Relaxed structures from a DFT study of Ir on W's site in WSe2 (P63/mmc)

They can include metastable forms and reference structures, such as a clean host or a free molecule. Learned potentials proposed many of the starting structures, and made any amorphous part.

A periodic cell (IrSe76W37, charge -1), relaxed in r2SCAN+rVV10:
114
Lattice="-11.5501 -8.5737 0 -13.2001 5.7158 0 -6.6001 0 -13.1509" pbc="T T T"
Se -29.45 -2.069 -11.733
Se -8.317 0.964 -11.573
Se -16.414 3.709 -11.569
Se -24.717 -4.785 -11.524
Se -14.938 -4.771 -11.467
Se -21.454 -4.707 -11.497
Se -26.336 -1.93 -11.523
Se -23.091 -1.89 -11.511
Se -19.8 -1.918 -11.477
Se -16.524 -1.941 -11.476
Se -13.211 -1.933 -11.505
Se -9.911 -1.914 -11.543
Se -18.148 0.923 -11.52
Se -14.829 0.912 -11.52
Se -11.559 0.937 -11.547
Se -24.772 0.957 -11.517
Se -21.46 0.961 -11.528
Se -19.786 3.79 -11.548
Se -18.204 -4.95 -11.227
Ir -17.943 -7.251 -10.097
W -14.841 -6.753 -9.889
W -26.373 -3.857 -9.873
W -11.54 -0.961 -9.861
W -24.736 -0.94 -9.852
W -8.275 -0.926 -9.905
W -23.108 1.918 -9.861
W -19.797 1.9 -9.875
W -16.48 1.864 -9.862
W -13.182 1.88 -9.856
W -9.993 1.983 -9.864
W -18.027 4.712 -9.931
W -23.109 -3.795 -9.839
W -13.224 -3.838 -9.843
W -14.849 -0.966 -9.842
W -21.452 -0.916 -9.845
W -18.154 -0.947 -9.819
W -19.884 -3.76 -9.743
W -16.56 -3.78 -9.742
Se -8.155 1.105 -8.358
Se -19.778 3.84 -8.261
Se -16.433 -7.703 -8.241
Se -14.893 -4.822 -8.188
Se -11.556 -4.756 -8.186
Se -26.378 -1.938 -8.216
Se -23.101 -1.88 -8.18
Se -13.192 -1.925 -8.192
Se -9.87 -1.877 -8.203
Se -14.83 0.937 -8.186
Se -11.542 0.933 -8.177
Se -21.453 0.989 -8.194
Se -18.157 0.973 -8.187
Se -16.463 3.761 -8.205
Se -13.199 3.792 -8.188
Se -21.513 -4.748 -8.14
Se -16.493 -1.857 -8.14
Se -19.833 -1.832 -8.137
Se -18.206 -4.548 -7.987
Se -18.146 -6.666 -4.953
Se -19.801 -3.809 -4.953
Se -16.495 -3.81 -4.951
Se -18.146 -0.953 -4.95
Se -4.948 -0.952 -4.951
Se -8.248 -0.949 -4.955
Se -19.799 1.908 -4.952
Se -9.895 1.903 -4.953
Se -14.847 -6.668 -4.946
Se -11.548 -6.669 -4.945
Se -23.099 -3.808 -4.948
Se -13.2 -3.811 -4.947
Se -9.901 -3.809 -4.95
Se -21.45 -0.951 -4.948
Se -14.845 -0.954 -4.946
Se -11.549 -0.954 -4.949
Se -16.498 1.905 -4.948
Se -13.199 1.904 -4.95
Se -14.85 4.765 -4.948
W -13.197 -7.621 -3.281
W -21.447 -4.765 -3.287
W -18.147 -4.759 -3.29
W -14.848 -4.761 -3.281
W -11.549 -4.763 -3.283
W -8.25 -4.759 -3.287
W -23.097 -1.904 -3.281
W -19.797 -1.905 -3.288
W -16.497 -1.906 -3.284
W -13.196 -1.908 -3.281
W -9.897 -1.904 -3.286
W -6.599 -1.903 -3.288
W -18.15 0.954 -3.286
W -14.847 0.952 -3.284
W -11.547 0.952 -3.287
W -8.245 0.952 -3.288
W -4.949 0.953 -3.285
W -16.499 3.812 -3.285
W -13.2 3.809 -3.287
Se -14.85 -6.667 -1.621
Se -11.546 -6.667 -1.615
Se -23.099 -3.818 -1.626
Se -19.798 -3.81 -1.624
Se -16.5 -3.809 -1.619
Se -13.195 -3.812 -1.615
Se -9.9 -3.809 -1.619
Se -6.601 -3.808 -1.622
Se -18.148 -0.951 -1.623
Se -14.847 -0.953 -1.619
Se -11.546 -0.953 -1.62
Se -8.247 -0.952 -1.623
Se -4.95 -0.952 -1.622
Se -21.442 -0.947 -1.625
Se -16.499 1.906 -1.622
Se -13.197 1.904 -1.621
Se -9.896 1.902 -1.625
Se -6.599 1.908 -1.624
Se -14.848 4.762 -1.62

A periodic cell (IrSe76W37, charge -3), relaxed in r2SCAN+rVV10:
114
Lattice="-11.5501 -8.5737 0 -13.2001 5.7158 0 -6.6001 0 -13.1509" pbc="T T T"
Se -16.284 -7.671 -11.652
Se -26.32 -1.932 -11.574
Se -9.961 -1.95 -11.57
Se -11.624 0.929 -11.579
Se -8.456 0.916 -11.643
Se -19.801 3.81 -11.551
Se -16.439 3.758 -11.575
Se -24.724 -4.772 -11.52
Se -21.425 -4.714 -11.493
Se -14.875 -4.727 -11.488
Se -23.076 -1.891 -11.512
Se -19.779 -1.935 -11.483
Se -16.527 -1.942 -11.49
Se -13.228 -1.91 -11.519
Se -24.765 0.944 -11.522
Se -18.152 0.935 -11.514
Se -14.864 0.932 -11.524
Se -21.451 0.955 -11.53
Se -18.152 -5.027 -11.18
Ir -18.142 -7.406 -10.115
W -14.678 -6.642 -9.888
W -26.387 -3.822 -9.877
W -24.744 -0.967 -9.857
W -11.567 -0.955 -9.875
W -8.359 -0.958 -9.932
W -23.114 1.905 -9.87
W -19.804 1.918 -9.88
W -16.493 1.906 -9.865
W -13.207 1.877 -9.863
W -10.075 1.947 -9.888
W -18.038 4.749 -9.932
W -23.091 -3.794 -9.848
W -16.463 -3.763 -9.75
W -13.199 -3.803 -9.848
W -18.148 -0.954 -9.822
W -14.878 -0.951 -9.847
W -21.428 -0.925 -9.848
W -19.845 -3.768 -9.749
Se -8.276 1.038 -8.355
Se -16.464 -7.554 -8.345
Se -19.803 3.867 -8.274
Se -21.49 -4.766 -8.169
Se -14.814 -4.777 -8.176
Se -11.542 -4.764 -8.194
Se -26.358 -1.938 -8.173
Se -23.087 -1.884 -8.19
Se -13.203 -1.897 -8.195
Se -9.911 -1.901 -8.208
Se -11.59 0.927 -8.172
Se -21.446 0.987 -8.203
Se -18.162 0.985 -8.2
Se -14.859 0.956 -8.192
Se -16.488 3.813 -8.203
Se -13.202 3.801 -8.206
Se -19.811 -1.851 -8.137
Se -16.495 -1.858 -8.13
Se -18.155 -4.61 -8.008
Se -18.15 -6.665 -4.963
Se -14.849 -6.667 -4.952
Se -19.801 -3.81 -4.963
Se -16.498 -3.81 -4.96
Se -18.15 -0.952 -4.954
Se -8.252 -0.951 -4.958
Se -4.951 -0.948 -4.961
Se -19.802 1.908 -4.956
Se -16.499 1.906 -4.953
Se -13.199 1.908 -4.95
Se -9.898 1.905 -4.955
Se -11.55 -6.668 -4.944
Se -23.101 -3.806 -4.948
Se -13.198 -3.809 -4.949
Se -9.903 -3.81 -4.949
Se -21.454 -0.951 -4.948
Se -14.846 -0.953 -4.947
Se -11.551 -0.955 -4.949
Se -14.849 4.767 -4.95
W -13.2 -7.621 -3.28
W -21.448 -4.761 -3.287
W -18.15 -4.759 -3.296
W -14.849 -4.759 -3.284
W -11.551 -4.763 -3.281
W -8.251 -4.76 -3.287
W -23.1 -1.903 -3.278
W -19.8 -1.906 -3.29
W -16.499 -1.908 -3.289
W -13.197 -1.908 -3.279
W -9.9 -1.905 -3.284
W -6.6 -1.902 -3.292
W -18.151 0.956 -3.289
W -14.848 0.955 -3.285
W -11.551 0.952 -3.287
W -8.247 0.953 -3.291
W -4.954 0.954 -3.292
W -16.501 3.813 -3.291
W -13.201 3.811 -3.283
Se -14.857 -6.665 -1.623
Se -11.55 -6.668 -1.607
Se -23.1 -3.812 -1.617
Se -19.798 -3.81 -1.626
Se -16.502 -3.81 -1.62
Se -13.197 -3.814 -1.61
Se -9.903 -3.812 -1.614
Se -6.6 -3.806 -1.622
Se -18.149 -0.951 -1.626
Se -14.851 -0.953 -1.62
Se -11.548 -0.952 -1.615
Se -8.248 -0.952 -1.624
Se -4.952 -0.951 -1.626
Se -21.444 -0.948 -1.621
Se -16.501 1.908 -1.625
Se -13.199 1.906 -1.618
Se -9.897 1.904 -1.626
Se -6.601 1.91 -1.627
Se -14.853 4.762 -1.618

A periodic cell (IrSe76W37, charge -2, atomic moments summing to 0.9 μB), relaxed in r2SCAN+rVV10:
114
Lattice="-11.5501 -8.5737 0 -13.2001 5.7158 0 -6.6001 0 -13.1509" pbc="T T T"
Se -16.279 -7.705 -11.675
Se -26.327 -1.926 -11.552
Se -9.951 -1.937 -11.561
Se -11.604 0.936 -11.564
Se -8.422 0.929 -11.623
Se -16.434 3.748 -11.569
Se -24.722 -4.77 -11.519
Se -21.437 -4.708 -11.494
Se -14.901 -4.741 -11.478
Se -23.082 -1.885 -11.51
Se -19.787 -1.922 -11.479
Se -16.529 -1.931 -11.483
Se -13.226 -1.915 -11.513
Se -18.154 0.941 -11.517
Se -14.854 0.932 -11.523
Se -24.771 0.953 -11.518
Se -21.456 0.961 -11.528
Se -19.8 3.808 -11.548
Se -18.171 -4.994 -11.193
Ir -18.097 -7.359 -10.108
W -14.733 -6.677 -9.883
W -26.383 -3.829 -9.873
W -24.741 -0.951 -9.852
W -11.562 -0.955 -9.869
W -8.338 -0.945 -9.921
W -23.115 1.911 -9.864
W -19.806 1.919 -9.876
W -16.491 1.896 -9.863
W -13.2 1.884 -9.859
W -10.047 1.961 -9.878
W -18.038 4.744 -9.93
W -23.098 -3.788 -9.842
W -13.211 -3.811 -9.843
W -21.441 -0.918 -9.846
W -18.152 -0.938 -9.821
W -14.866 -0.947 -9.845
W -19.856 -3.761 -9.746
W -16.506 -3.761 -9.745
Se -16.453 -7.604 -8.302
Se -8.248 1.053 -8.349
Se -19.797 3.866 -8.269
Se -21.497 -4.757 -8.157
Se -14.847 -4.789 -8.177
Se -11.552 -4.756 -8.187
Se -26.363 -1.934 -8.185
Se -23.093 -1.878 -8.182
Se -13.204 -1.903 -8.191
Se -9.902 -1.89 -8.204
Se -11.577 0.932 -8.174
Se -21.451 0.995 -8.196
Se -18.163 0.992 -8.192
Se -14.852 0.957 -8.189
Se -16.484 3.801 -8.204
Se -13.202 3.803 -8.198
Se -19.82 -1.837 -8.14
Se -16.497 -1.846 -8.134
Se -18.174 -4.58 -8
Se -18.149 -6.665 -4.958
Se -19.801 -3.808 -4.956
Se -16.496 -3.808 -4.955
Se -18.148 -0.951 -4.952
Se -8.25 -0.949 -4.956
Se -4.949 -0.948 -4.956
Se -19.8 1.909 -4.954
Se -16.498 1.907 -4.95
Se -9.898 1.906 -4.953
Se -14.847 -6.665 -4.949
Se -11.549 -6.667 -4.944
Se -23.1 -3.806 -4.947
Se -13.198 -3.809 -4.946
Se -9.902 -3.808 -4.948
Se -14.845 -0.953 -4.946
Se -11.549 -0.953 -4.947
Se -21.452 -0.95 -4.947
Se -13.199 1.907 -4.949
Se -14.849 4.767 -4.948
W -13.199 -7.619 -3.279
W -21.448 -4.761 -3.285
W -18.149 -4.758 -3.292
W -14.848 -4.758 -3.282
W -11.549 -4.762 -3.28
W -8.25 -4.758 -3.286
W -23.099 -1.903 -3.278
W -19.798 -1.904 -3.288
W -16.498 -1.905 -3.286
W -13.196 -1.906 -3.279
W -9.898 -1.903 -3.283
W -6.6 -1.902 -3.29
W -18.151 0.956 -3.287
W -14.848 0.954 -3.284
W -11.549 0.953 -3.285
W -8.247 0.954 -3.289
W -4.951 0.956 -3.289
W -16.501 3.814 -3.287
W -13.2 3.811 -3.284
Se -14.854 -6.665 -1.621
Se -11.549 -6.667 -1.609
Se -23.099 -3.813 -1.619
Se -19.797 -3.809 -1.623
Se -16.502 -3.808 -1.619
Se -13.196 -3.811 -1.611
Se -9.901 -3.809 -1.614
Se -6.599 -3.806 -1.621
Se -18.148 -0.95 -1.623
Se -14.849 -0.952 -1.618
Se -11.547 -0.951 -1.615
Se -8.247 -0.95 -1.622
Se -21.443 -0.946 -1.622
Se -4.952 -0.95 -1.624
Se -16.501 1.907 -1.623
Se -13.198 1.906 -1.618
Se -9.897 1.905 -1.623
Se -6.6 1.911 -1.624
Se -14.851 4.763 -1.618

A periodic cell (IrSe76W37, atomic moments summing to 0.9 μB), relaxed in r2SCAN+rVV10:
114
Lattice="-11.5501 -8.5737 0 -13.2001 5.7158 0 -6.6001 0 -13.1509" pbc="T T T"
Se -18.148 -4.621 -11.592
Se -26.399 -1.929 -11.552
Se -9.909 -1.917 -11.554
Se -11.551 0.929 -11.553
Se -19.803 3.742 -11.551
Se -16.493 3.807 -11.556
Se -24.747 -4.773 -11.516
Se -21.439 -4.777 -11.52
Se -14.861 -4.777 -11.52
Se -23.111 -1.917 -11.53
Se -19.808 -1.877 -11.528
Se -16.485 -1.875 -11.531
Se -13.192 -1.915 -11.524
Se -24.759 0.94 -11.523
Se -21.47 0.938 -11.526
Se -18.14 0.95 -11.528
Se -14.842 0.956 -11.527
Se -16.591 -7.614 -11.418
Se -8.156 0.963 -11.411
W -14.793 -6.694 -9.864
Ir -18.145 -6.364 -9.863
W -26.414 -3.812 -9.864
W -23.091 -3.815 -9.864
W -19.792 -3.772 -9.864
W -16.505 -3.769 -9.864
W -13.207 -3.82 -9.863
W -8.234 -1.093 -9.863
W -24.768 -0.975 -9.863
W -21.468 -0.96 -9.864
W -11.536 -0.955 -9.863
W -18.144 -0.943 -9.864
W -14.837 -0.947 -9.864
W -23.117 1.909 -9.863
W -19.805 1.878 -9.864
W -16.489 1.921 -9.864
W -13.183 1.883 -9.863
W -9.962 1.882 -9.863
W -18.171 4.621 -9.864
Se -16.591 -7.615 -8.309
Se -8.156 0.963 -8.316
Se -21.439 -4.776 -8.207
Se -14.861 -4.777 -8.208
Se -11.559 -4.776 -8.203
Se -26.399 -1.929 -8.175
Se -23.11 -1.917 -8.197
Se -19.807 -1.877 -8.199
Se -16.485 -1.875 -8.196
Se -13.192 -1.915 -8.203
Se -9.909 -1.917 -8.173
Se -21.469 0.937 -8.201
Se -18.14 0.95 -8.199
Se -11.551 0.929 -8.174
Se -14.842 0.956 -8.201
Se -19.802 3.741 -8.176
Se -16.493 3.807 -8.171
Se -13.197 3.801 -8.211
Se -18.149 -4.621 -8.135
Se -18.149 -6.668 -4.951
Se -14.852 -6.67 -4.953
Se -11.55 -6.668 -4.952
Se -23.101 -3.811 -4.95
Se -13.201 -3.811 -4.952
Se -9.899 -3.811 -4.952
Se -21.45 -0.953 -4.95
Se -14.851 -0.952 -4.952
Se -11.55 -0.953 -4.953
Se -4.949 -0.95 -4.952
Se -8.249 -0.95 -4.955
Se -19.8 1.903 -4.952
Se -16.5 1.906 -4.951
Se -13.201 1.907 -4.951
Se -9.897 1.905 -4.955
Se -19.801 -3.809 -4.949
Se -16.498 -3.81 -4.949
Se -18.15 -0.952 -4.949
Se -14.849 4.762 -4.949
W -13.199 -7.62 -3.289
W -21.45 -4.763 -3.287
W -18.149 -4.763 -3.287
W -14.849 -4.765 -3.287
W -11.549 -4.762 -3.288
W -8.25 -4.764 -3.287
W -23.1 -1.904 -3.288
W -19.8 -1.905 -3.286
W -16.499 -1.905 -3.286
W -13.2 -1.904 -3.289
W -9.899 -1.904 -3.291
W -6.6 -1.905 -3.291
W -18.15 0.953 -3.287
W -14.85 0.953 -3.288
W -11.549 0.953 -3.29
W -8.248 0.954 -3.289
W -4.95 0.953 -3.286
W -16.5 3.811 -3.287
W -13.2 3.811 -3.285
Se -14.847 -6.67 -1.622
Se -11.55 -6.667 -1.625
Se -23.1 -3.808 -1.622
Se -19.8 -3.812 -1.624
Se -16.499 -3.812 -1.624
Se -13.2 -3.809 -1.626
Se -9.899 -3.808 -1.626
Se -6.6 -3.81 -1.624
Se -21.452 -0.953 -1.621
Se -18.149 -0.952 -1.623
Se -14.849 -0.952 -1.624
Se -11.549 -0.952 -1.627
Se -8.249 -0.952 -1.627
Se -4.951 -0.954 -1.625
Se -16.5 1.906 -1.624
Se -13.199 1.903 -1.624
Se -9.9 1.904 -1.626
Se -6.6 1.906 -1.623
Se -14.85 4.766 -1.622

A periodic cell (IrSe76W37, charge +2, atomic moments summing to 0.9 μB), relaxed in r2SCAN+rVV10:
114
Lattice="-11.5501 -8.5737 0 -13.2001 5.7158 0 -6.6001 0 -13.1509" pbc="T T T"
Se -18.157 -4.654 -11.552
Se -9.926 -1.902 -11.555
Se -16.487 3.816 -11.556
Se -16.563 -7.617 -11.456
Se -21.446 -4.751 -11.524
Se -14.868 -4.753 -11.524
Se -24.751 -4.747 -11.522
Se -26.415 -1.899 -11.539
Se -23.119 -1.893 -11.531
Se -19.814 -1.858 -11.532
Se -16.497 -1.859 -11.535
Se -13.203 -1.891 -11.526
Se -24.765 0.963 -11.525
Se -21.47 0.96 -11.53
Se -18.148 0.968 -11.531
Se -14.845 0.974 -11.525
Se -11.547 0.961 -11.54
Se -8.199 0.958 -11.456
Se -19.808 3.783 -11.538
W -14.84 -6.664 -9.863
Ir -18.156 -6.453 -9.863
W -26.417 -3.796 -9.863
W -23.099 -3.792 -9.863
W -19.796 -3.752 -9.863
W -16.517 -3.753 -9.862
W -13.215 -3.797 -9.863
W -8.272 -1.043 -9.864
W -24.772 -0.945 -9.863
W -21.475 -0.938 -9.863
W -18.152 -0.925 -9.863
W -14.847 -0.932 -9.863
W -11.546 -0.938 -9.863
W -23.115 1.924 -9.863
W -19.808 1.898 -9.863
W -16.5 1.931 -9.863
W -13.189 1.918 -9.863
W -9.924 1.911 -9.863
W -18.142 4.673 -9.863
Se -16.563 -7.618 -8.27
Se -8.2 0.958 -8.271
Se -21.446 -4.751 -8.202
Se -14.867 -4.753 -8.201
Se -11.564 -4.752 -8.201
Se -18.157 -4.654 -8.173
Se -26.415 -1.899 -8.186
Se -23.119 -1.893 -8.195
Se -19.815 -1.857 -8.193
Se -16.497 -1.859 -8.19
Se -13.203 -1.891 -8.199
Se -9.925 -1.902 -8.172
Se -21.47 0.96 -8.197
Se -18.148 0.969 -8.195
Se -14.845 0.974 -8.201
Se -11.547 0.961 -8.186
Se -19.808 3.783 -8.189
Se -16.487 3.816 -8.171
Se -13.201 3.827 -8.203
Se -14.851 -6.67 -4.951
Se -11.55 -6.668 -4.951
Se -23.099 -3.812 -4.95
Se -13.201 -3.811 -4.95
Se -9.899 -3.811 -4.95
Se -14.851 -0.952 -4.95
Se -11.55 -0.952 -4.951
Se -8.25 -0.951 -4.951
Se -13.2 1.906 -4.951
Se -9.897 1.904 -4.952
Se -18.149 -6.668 -4.948
Se -19.799 -3.809 -4.949
Se -16.5 -3.809 -4.949
Se -21.45 -0.952 -4.95
Se -18.15 -0.952 -4.949
Se -4.95 -0.951 -4.95
Se -19.801 1.904 -4.949
Se -16.5 1.905 -4.95
Se -14.849 4.762 -4.949
W -13.2 -7.621 -3.289
W -21.449 -4.764 -3.288
W -18.149 -4.763 -3.286
W -14.85 -4.765 -3.288
W -11.55 -4.763 -3.289
W -8.25 -4.764 -3.287
W -23.1 -1.905 -3.289
W -19.8 -1.904 -3.286
W -16.499 -1.904 -3.287
W -13.2 -1.904 -3.289
W -9.9 -1.904 -3.289
W -6.6 -1.905 -3.288
W -18.15 0.953 -3.287
W -14.849 0.953 -3.288
W -11.549 0.953 -3.289
W -8.249 0.954 -3.286
W -4.949 0.953 -3.286
W -16.499 3.811 -3.287
W -13.199 3.811 -3.287
Se -14.848 -6.67 -1.624
Se -11.55 -6.668 -1.628
Se -23.099 -3.81 -1.625
Se -19.8 -3.81 -1.625
Se -16.499 -3.811 -1.625
Se -13.2 -3.809 -1.627
Se -9.901 -3.809 -1.626
Se -6.6 -3.811 -1.625
Se -21.452 -0.954 -1.623
Se -18.15 -0.952 -1.624
Se -14.849 -0.952 -1.625
Se -11.55 -0.952 -1.627
Se -8.25 -0.953 -1.626
Se -4.95 -0.953 -1.626
Se -16.499 1.905 -1.625
Se -13.199 1.905 -1.626
Se -9.9 1.905 -1.625
Se -6.6 1.905 -1.623
Se -14.85 4.765 -1.625

A periodic cell (IrSe76W37, charge -1), relaxed in r2SCAN+rVV10:
114
Lattice="-11.5501 -8.5737 0 -13.2001 5.7158 0 -6.6001 0 -13.1509" pbc="T T T"
Se -18.174 -4.554 -11.659
Se -16.358 -7.738 -11.642
Se -26.33 -1.926 -11.561
Se -16.478 -1.824 -11.565
Se -24.726 -4.776 -11.518
Se -21.44 -4.811 -11.48
Se -14.84 -4.753 -11.549
Se -23.08 -1.922 -11.519
Se -19.808 -1.851 -11.54
Se -13.189 -1.896 -11.521
Se -9.892 -1.884 -11.481
Se -11.518 0.949 -11.474
Se -24.745 0.954 -11.528
Se -21.464 0.96 -11.511
Se -18.165 0.984 -11.519
Se -14.837 0.964 -11.525
Se -19.844 3.826 -11.485
Se -16.467 3.786 -11.549
Se -19.598 -7.515 -11.189
Ir -17.576 -6.311 -10.097
W -14.796 -6.737 -9.92
W -26.382 -3.814 -9.869
W -13.202 -3.813 -9.876
W -19.845 -3.734 -9.87
W -16.533 -3.713 -9.922
W -24.733 -0.959 -9.866
W -21.448 -0.947 -9.851
W -18.137 -0.929 -9.87
W -14.845 -0.938 -9.863
W -16.491 1.915 -9.86
W -18.121 4.665 -9.871
W -23.091 -3.82 -9.842
W -11.564 -0.963 -9.821
W -23.12 1.9 -9.846
W -19.819 1.911 -9.841
W -13.206 1.901 -9.846
W -8.285 -0.989 -9.741
W -9.927 1.882 -9.738
Se -16.523 -7.652 -8.306
Se -14.885 -4.78 -8.265
Se -18.175 -4.741 -8.289
Se -11.574 -4.777 -8.198
Se -21.435 -4.744 -8.164
Se -26.389 -1.907 -8.206
Se -23.097 -1.908 -8.188
Se -19.787 -1.865 -8.188
Se -16.495 -1.885 -8.201
Se -13.227 -1.929 -8.189
Se -21.467 0.949 -8.181
Se -18.149 0.963 -8.196
Se -14.858 0.954 -8.189
Se -19.78 3.799 -8.161
Se -16.469 3.805 -8.185
Se -13.2 3.81 -8.188
Se -9.953 -1.955 -8.138
Se -11.614 0.933 -8.143
Se -8.425 0.841 -7.989
Se -18.151 -6.671 -4.952
Se -14.852 -6.671 -4.951
Se -19.799 -3.812 -4.95
Se -16.502 -3.813 -4.954
Se -9.903 1.907 -4.952
Se -11.549 -6.668 -4.944
Se -23.103 -3.81 -4.945
Se -13.201 -3.813 -4.95
Se -9.901 -3.812 -4.945
Se -21.452 -0.953 -4.946
Se -18.151 -0.952 -4.949
Se -14.851 -0.951 -4.949
Se -11.55 -0.952 -4.95
Se -8.249 -0.955 -4.949
Se -4.95 -0.952 -4.946
Se -19.801 1.906 -4.946
Se -16.502 1.908 -4.945
Se -13.203 1.907 -4.946
Se -14.852 4.765 -4.945
W -13.201 -7.619 -3.282
W -21.451 -4.764 -3.284
W -18.15 -4.765 -3.286
W -14.853 -4.766 -3.287
W -11.551 -4.763 -3.281
W -8.249 -4.764 -3.282
W -23.101 -1.905 -3.279
W -19.799 -1.907 -3.285
W -16.5 -1.908 -3.287
W -13.202 -1.906 -3.287
W -9.899 -1.904 -3.285
W -6.6 -1.905 -3.279
W -18.15 0.954 -3.283
W -14.852 0.953 -3.283
W -11.552 0.954 -3.285
W -8.253 0.952 -3.289
W -4.95 0.953 -3.283
W -16.5 3.813 -3.279
W -13.204 3.811 -3.282
Se -14.849 -6.669 -1.617
Se -11.551 -6.667 -1.613
Se -23.102 -3.815 -1.62
Se -19.799 -3.812 -1.622
Se -16.5 -3.813 -1.622
Se -13.207 -3.809 -1.624
Se -9.898 -3.808 -1.62
Se -6.599 -3.811 -1.617
Se -21.446 -0.952 -1.619
Se -18.148 -0.954 -1.622
Se -14.852 -0.954 -1.622
Se -11.551 -0.952 -1.622
Se -8.25 -0.95 -1.62
Se -4.95 -0.95 -1.615
Se -16.5 1.907 -1.617
Se -13.202 1.906 -1.618
Se -9.901 1.904 -1.621
Se -6.602 1.904 -1.621
Se -14.851 4.769 -1.613

A periodic cell (IrSe36W17, charge -1), relaxed in r2SCAN+rVV10:
54
Lattice="9.9001 0 0 4.95 8.5737 0 0 0 13.1509" pbc="T T T"
Se 4.919 0.875 1.447
Se 9.843 3.927 1.547
Se 3.22 3.73 1.644
Se 6.574 3.75 1.632
Se 4.911 6.558 1.581
Se 8.21 6.671 1.59
Se 11.498 6.674 1.6
Se 8.268 0.944 1.744
Se 1.543 0.957 1.75
W 3.452 1.771 3.276
W 6.368 1.801 3.274
Ir 9.839 2.185 3.273
W 4.897 4.695 3.273
W 8.227 4.79 3.273
W 11.46 4.774 3.275
W 6.524 7.462 3.274
W 13.191 7.455 3.274
W 9.846 7.67 3.275
Se 8.265 0.943 4.805
Se 1.54 0.956 4.802
Se 3.22 3.732 4.905
Se 6.574 3.751 4.914
Se 11.499 6.676 4.95
Se 9.84 3.925 5.001
Se 4.91 6.557 4.966
Se 8.209 6.671 4.959
Se 4.915 0.873 5.103
Se 3.297 1.897 8.186
Se 6.602 1.897 8.187
Se 9.899 1.902 8.186
Se 4.949 4.753 8.185
Se 8.246 4.758 8.19
Se 11.552 4.758 8.189
Se 6.596 7.618 8.186
Se 9.899 7.615 8.191
Se 13.202 7.619 8.185
W 11.556 6.67 9.85
W 1.651 0.954 9.851
W 4.952 0.951 9.851
W 8.258 0.953 9.851
W 3.305 3.805 9.851
W 6.601 3.807 9.851
W 9.902 3.809 9.852
W 4.952 6.664 9.851
W 8.251 6.669 9.851
Se 3.296 1.898 11.517
Se 6.602 1.897 11.517
Se 9.899 1.901 11.518
Se 4.948 4.754 11.517
Se 8.245 4.758 11.512
Se 11.552 4.759 11.512
Se 6.596 7.617 11.515
Se 9.901 7.613 11.511
Se 13.201 7.616 11.514

A periodic cell (IrSe76W37, charge +1), relaxed in r2SCAN+rVV10:
114
Lattice="-11.5501 -8.5737 0 -13.2001 5.7158 0 -6.6001 0 -13.1509" pbc="T T T"
Se -18.147 -4.619 -11.582
Se -9.903 -1.916 -11.556
Se -19.8 3.723 -11.555
Se -16.494 3.804 -11.558
Se -24.749 -4.764 -11.519
Se -21.436 -4.772 -11.523
Se -14.869 -4.769 -11.52
Se -26.427 -1.917 -11.536
Se -23.122 -1.914 -11.532
Se -19.812 -1.868 -11.528
Se -16.48 -1.859 -11.533
Se -13.186 -1.907 -11.524
Se -24.762 0.945 -11.524
Se -21.473 0.935 -11.527
Se -18.137 0.949 -11.531
Se -11.528 0.943 -11.539
Se -14.833 0.964 -11.525
Se -16.6 -7.64 -11.435
Se -8.143 0.943 -11.423
W -14.857 -6.686 -9.864
Ir -18.133 -6.36 -9.863
W -26.423 -3.813 -9.863
W -23.092 -3.81 -9.864
W -19.779 -3.768 -9.864
W -16.521 -3.755 -9.863
W -13.209 -3.814 -9.863
W -8.222 -1.099 -9.863
W -24.775 -0.966 -9.863
W -21.48 -0.96 -9.864
W -11.525 -0.954 -9.863
W -18.141 -0.937 -9.863
W -14.83 -0.941 -9.863
W -23.117 1.912 -9.863
W -19.804 1.868 -9.864
W -16.489 1.921 -9.863
W -13.175 1.899 -9.863
W -9.906 1.895 -9.864
W -18.178 4.614 -9.863
Se -16.601 -7.64 -8.293
Se -8.143 0.944 -8.304
Se -21.435 -4.772 -8.205
Se -14.868 -4.769 -8.207
Se -11.562 -4.771 -8.202
Se -26.427 -1.916 -8.191
Se -23.121 -1.914 -8.195
Se -19.812 -1.868 -8.2
Se -16.48 -1.86 -8.193
Se -13.186 -1.907 -8.202
Se -9.903 -1.916 -8.17
Se -21.472 0.935 -8.2
Se -18.137 0.949 -8.195
Se -11.527 0.943 -8.188
Se -14.833 0.964 -8.201
Se -19.799 3.723 -8.171
Se -16.494 3.804 -8.168
Se -13.198 3.81 -8.208
Se -18.148 -4.62 -8.146
Se -14.851 -6.672 -4.951
Se -11.549 -6.67 -4.954
Se -23.099 -3.814 -4.951
Se -13.201 -3.813 -4.951
Se -9.897 -3.813 -4.952
Se -21.448 -0.955 -4.951
Se -14.85 -0.953 -4.951
Se -11.55 -0.953 -4.953
Se -8.247 -0.951 -4.953
Se -4.948 -0.953 -4.95
Se -19.799 1.901 -4.951
Se -16.499 1.903 -4.951
Se -13.199 1.905 -4.952
Se -9.896 1.903 -4.953
Se -14.848 4.76 -4.951
Se -18.148 -6.668 -4.947
Se -19.799 -3.811 -4.947
Se -16.498 -3.811 -4.945
Se -18.149 -0.954 -4.948
W -13.198 -7.623 -3.29
W -21.449 -4.766 -3.287
W -18.148 -4.764 -3.284
W -14.848 -4.767 -3.286
W -11.548 -4.764 -3.29
W -8.248 -4.766 -3.288
W -23.099 -1.906 -3.29
W -19.799 -1.906 -3.285
W -16.498 -1.905 -3.284
W -13.199 -1.905 -3.289
W -9.897 -1.905 -3.292
W -6.599 -1.908 -3.289
W -18.148 0.951 -3.287
W -14.848 0.951 -3.288
W -11.548 0.952 -3.29
W -8.247 0.953 -3.286
W -4.948 0.952 -3.285
W -16.498 3.809 -3.288
W -13.198 3.809 -3.287
Se -14.846 -6.673 -1.622
Se -11.549 -6.669 -1.628
Se -23.099 -3.811 -1.625
Se -19.8 -3.812 -1.622
Se -16.497 -3.813 -1.622
Se -13.198 -3.81 -1.626
Se -9.898 -3.809 -1.629
Se -6.599 -3.812 -1.625
Se -21.452 -0.956 -1.623
Se -18.149 -0.954 -1.622
Se -14.847 -0.953 -1.623
Se -11.548 -0.953 -1.627
Se -8.248 -0.954 -1.626
Se -4.95 -0.956 -1.625
Se -16.498 1.903 -1.625
Se -13.198 1.901 -1.625
Se -9.899 1.903 -1.624
Se -6.598 1.904 -1.621
Se -14.848 4.764 -1.624
